Computed properties of MgScCuZn (P4/nmm)

This crystal was derived from MgScCuZn (F-43m) by rearranging the Mg and Sc atoms into a pattern of space group P4/nmm.

How was it computed?
The geometry is from r2SCAN (VASP, 500 eV cutoff) under symmetry constraints. Values from the machine-learned potential MACE-MPA-0 follow a separate relaxation.

Computing times, on virtual CPUs of a shared Intel Xeon server
Method | k-points | One run
r2SCAN (VASP) | 8×8×6 | not given
r2SCAN (GPAW) | 8×8×6 | 2.6 min on 8 CPUs
SCAN+rVV10 (VASP) | 8×8×6 | not given
MACE-MPA-0 | n/a | under 1 s on 1 CPU
One run is the wall time to compute the 8-atom cell from scratch, at fixed geometry with those k-points, plus any analysis of its bands, orbitals and charges, which differs between methods.

The density of states is a broadened average over interpolated bands, and can be 20% or more from the value at the Fermi level itself.

Where are the atoms?
The crystal is tetragonal (P4/nmm). Its primitive cell in fractional coordinates:
a, b, c = 4.565, 4.565, 6.542 Å; α, β, γ = 90°, 90°, 90°
Mg 0 0 0.5
Mg 0.5 0.5 0.5
Sc 0.5 0.5 0
Sc 0 0 0
Cu 0.5 0 0.756
Cu 0 0.5 0.244
Zn 0.5 0 0.2557
Zn 0 0.5 0.7443

What is known of its stability?
At 0 K, MACE-MPA-0 finds no imaginary vibration in a supercell of 64 atoms.

What does the calculation predict?
Property | Method and value
Formation energy (eV/atom) | r2SCAN gives −0.214, MACE-MPA-0 gives −0.226
Volume per atom (Å³) | r2SCAN gives 17.04, MACE-MPA-0 gives 17.27
Bulk modulus (GPa) | MACE-MPA-0 gives 64
Density of states at E_F (states/eV per atom) | r2SCAN gives 0.40

It has no band gap in r2SCAN.